Crystal record: AgCdSb3 (I4mm)

This crystal was built from PtZnSb3 (I4mm; itself made from Nb3Au2 by substitution) by replacing Zn by Cd, then replacing Pt by Ag.

Method
rVV10: plane-wave DFT (VASP), gave the structure
r2SCAN: meta-GGA DFT (our DFT code), at the rVV10 geometry

Computing times, on virtual CPUs of a shared Intel Xeon (Granite Rapids) server
Method | k-points | One run
rVV10 (VASP) | 9×9×9 | not given
r2SCAN (our DFT code) | 9×9×9 | 88 s on 1 CPU
One run is the wall time to compute the 5-atom cell from scratch, at fixed geometry with those k-points, plus any analysis of its bands, orbitals and charges, which differs between methods.

The density of states is a broadened average over interpolated bands, and can be 20% or more from the value at the Fermi level itself. In a related crystal, the density of states at E_F still moved on a denser k-mesh. The geometry comes from the rVV10 functional, which tends to make lattice constants too large, by up to about 3%.

Properties
Property | rVV10 | r2SCAN
Formation energy (eV/atom) | 0.170 | n/a
Volume per atom (Å³) | 27.37 | n/a
Density of states at E_F (states/eV per atom) | 0.47 | 0.39

It has no band gap in rVV10, and the states at the Fermi level are mainly Sb p.

Stability
In rVV10 it is unstable against its elements.

Structure
The crystal is tetragonal (I4mm). Its primitive cell in extended XYZ format, in Å:
5
Lattice="0 -4.0179 0 -4.0179 0 0 2.0089 -2.0089 -8.4769" pbc="T T T"
Cd -2.009 -2.009 -4.941
Sb 0 -4.018 -0.508
Sb -2.009 -2.009 -1.837
Sb 0 -4.018 -6.246
Ag 0 -4.018 -3.422